Relaxed structures: Hf2Pt2Se3Te5

In Hf2Pt2Se3Te5, one Pt atom in 4 (site 2 of 2) was replaced by V or Fe. All runs used one cell of 24 atoms, in which the atoms and the lattice relaxed.

Hf2Pt2Se3Te5 (P1), relaxed in r2SCAN+rVV10:
24
Lattice="-2.0595 -3.8858 6.4037 -2.0582 3.8853 6.4039 -10.544 1.9409 -6.8878" pbc="T T T"
Te -10.676 1.941 -2.193
Hf -5.797 -0.001 -1.809
Se -7.897 -0.001 -0.163
Te -4.399 1.942 -0.235
Pt -0.104 0 -0.031
Te -11.713 -0.003 0.961
Te -11.712 3.883 0.961
Hf -6.812 1.942 1.309
Se -1.981 0 1.739
Te -9.194 -1.944 2.942
Te -9.193 1.942 2.942
Te -5.482 -0.002 2.973
Te -5.482 3.884 2.973
Pt -1.095 -1.943 3.188
Pt -1.094 1.943 3.188
Te -12.734 1.94 4.211
Hf -7.856 -0.001 4.595
Se -3.014 -1.943 4.908
Se -3.013 1.943 4.908
Se -9.956 -0.001 6.24
Te -6.458 1.941 6.169
Pt -2.162 0 6.373
Hf -8.871 1.942 7.713
Se -4.04 0 8.143

Hf2Pt2Se3Te5 (P1), relaxed in rVV10:
24
Lattice="-2.092 -3.9519 6.5184 -2.0929 3.9531 6.5189 -10.4706 1.977 -6.9322" pbc="T T T"
Te -10.593 1.977 -2.15
Hf -5.77 0.001 -1.794
Te -4.352 1.977 -0.201
Se -7.903 0.001 -0.125
Pt -0.108 0 -0.033
Te -11.648 0.001 1.057
Te -11.649 3.954 1.058
Hf -6.799 1.977 1.368
Se -2.023 0 1.767
Te -9.204 -1.975 3.041
Te -9.205 1.977 3.041
Te -5.459 0.001 3.062
Te -5.46 3.954 3.063
Pt -1.113 -1.976 3.244
Pt -1.113 1.976 3.244
Te -12.685 1.978 4.369
Hf -7.863 0.002 4.725
Se -3.073 -1.976 4.992
Se -3.074 1.977 4.992
Te -6.444 1.977 6.318
Se -9.995 0.002 6.394
Pt -2.2 0.001 6.485
Hf -8.892 1.977 7.887
Se -4.116 0.001 8.286

V substituting for Pt (site 2 of 2) in Hf2Pt2Se3Te5 (P1), 1 in 4, spin-polarized, relaxed in r2SCAN+rVV10:
24
Lattice="-2.0588 -3.8707 6.3615 -2.0516 3.8568 6.3554 -10.7148 1.9277 -6.9008" pbc="T T T"
Te -10.783 1.932 -2.222
Hf -5.884 -0.009 -1.825
Te -4.457 1.926 -0.255
Se -7.972 0.003 -0.193
Te -11.856 -0.017 0.93
Te -11.851 3.841 0.886
Hf -6.875 1.922 1.27
Se -1.968 -0.019 1.706
Te -9.286 -1.941 2.883
Te -5.539 -0.019 2.935
Te -9.271 1.92 2.877
Te -5.54 3.863 2.932
V -1.348 1.976 3.157
Te -12.797 1.92 4.144
Hf -7.934 -0.006 4.532
Se -2.981 -1.948 4.867
Se -3.114 1.911 4.874
Te -6.54 1.921 6.101
Se -10.035 -0.023 6.16
Pt -2.151 -0.02 6.319
Pt -2.129 3.851 6.308
Hf -8.955 1.92 7.627
Se -4.079 0.015 8.05
Pt -3.12 1.916 9.524

V substituting for Pt (site 2 of 2) in Hf2Pt2Se3Te5 (P1), 1 in 4, spin-polarized, relaxed in rVV10:
24
Lattice="-2.0828 -3.9245 6.461 -2.0821 3.9242 6.461 -10.6807 1.9613 -6.9531" pbc="T T T"
Te -10.725 1.985 -2.204
Hf -5.875 -0.005 -1.817
Se -7.999 0.007 -0.167
Te -4.43 1.963 -0.233
Pt -0.086 0.006 -0.038
Te -11.813 -0.002 1.02
Te -11.817 3.922 0.97
Hf -6.884 1.958 1.317
Se -2.041 0.008 1.742
Te -9.314 -1.963 2.961
Te -5.532 -0.008 3.01
Te -9.307 1.962 2.958
Te -5.535 3.932 3.007
Pt -1.086 -1.963 3.226
V -1.343 1.966 3.179
Te -12.804 1.937 4.258
Hf -7.957 0.005 4.638
Se -3.039 -1.963 4.946
Se -3.125 1.961 4.922
Te -6.535 1.96 6.228
Se -10.092 -0.007 6.29
Pt -2.17 -0.009 6.423
Hf -8.984 1.965 7.773
Se -4.128 -0.008 8.202

Fe substituting for Pt (site 2 of 2) in Hf2Pt2Se3Te5 (P1), 1 in 4, spin-polarized, relaxed in r2SCAN+rVV10:
24
Lattice="-2.0485 -3.8602 6.3634 -2.0463 3.8632 6.366 -10.5874 1.9255 -6.8778" pbc="T T T"
Te -10.724 1.981 -2.248
Hf -5.807 -0.004 -1.813
Se -7.911 0 -0.184
Te -4.393 1.926 -0.241
Pt -0.103 -0.001 -0.032
Te -11.736 3.851 0.927
Te -11.79 -0.006 0.983
Hf -6.813 1.927 1.287
Se -1.966 0.037 1.752
Te -9.198 -1.932 2.902
Te -5.468 -0.005 2.947
Te -9.196 1.929 2.902
Te -5.47 3.86 2.948
Pt -1.092 -1.933 3.169
Fe -1.198 1.957 3.154
Te -12.75 1.885 4.134
Hf -7.849 0.001 4.552
Se -2.995 1.935 4.833
Se -3.005 -1.934 4.874
Te -6.441 1.93 6.125
Se -9.954 -0.002 6.181
Pt -2.158 -0.005 6.329
Hf -8.864 1.931 7.65
Se -4.035 -0.037 8.113

Fe substituting for Pt (site 2 of 2) in Hf2Pt2Se3Te5 (P1), 1 in 4, spin-polarized, relaxed in rVV10:
24
Lattice="-2.0798 -3.9222 6.4648 -2.0794 3.9212 6.4644 -10.4829 1.9606 -6.8993" pbc="T T T"
Te -10.61 2.039 -2.205
Hf -5.765 -0.004 -1.787
Te -4.332 1.959 -0.197
Se -7.906 -0.001 -0.145
Pt -0.115 0.004 -0.037
Te -11.65 3.922 1.028
Te -11.707 0 1.109
Hf -6.794 1.958 1.343
Se -2.011 0.08 1.799
Te -9.19 -1.961 3
Te -5.428 0.001 3.034
Te -9.194 1.958 2.999
Te -5.432 3.92 3.033
Pt -1.117 -1.961 3.219
Fe -1.19 1.961 3.194
Te -12.69 1.883 4.261
Hf -7.838 0.003 4.676
Se -3.013 1.961 4.868
Se -3.059 -1.961 4.95
Se -9.981 -0.001 6.32
Te -6.405 1.961 6.268
Pt -2.194 -0.004 6.428
Hf -8.867 1.962 7.807
Se -4.09 -0.08 8.264
